Relaxed structures: CdSiO3

In CdSiO3 at 6 GPa, every Cd atom was replaced by Mg or Zn. Each began in the structure of CdSiO3, and the atoms and the lattice relaxed at 6 GPa within its symmetry.

CdSiO3 (C2/m), at 6 GPa, relaxed in PBE (VASP):
{"group": "C2/m", "cell": {"a": 12.726, "b": 2.869, "c": 6.031, "beta": 104.99}, "sites": [["Cd", "4i", 0.0982, 0, 0.2854], ["O", "4i", 0.0835, 0, 0.8843], ["O", "4i", 0.1286, 0.5, 0.5582], ["O", "4i", 0.2299, 0.5, 0.1429], ["Si", "4i", 0.1645, 0.5, 0.8379]]}

ZnSiO3 (C2/m), at 6 GPa, relaxed in PBE (VASP):
{"group": "C2/m", "cell": {"a": 13.296, "b": 2.815, "c": 5.356, "beta": 106.23}, "sites": [["O", "4i", 0.0872, 0, 0.9097], ["O", "4i", 0.1083, 0.5, 0.5199], ["O", "4i", 0.2439, 0.5, 0.1741], ["Si", "4i", 0.1673, 0.5, 0.8357], ["Zn", "4i", 0.0754, 0, 0.2751]]}
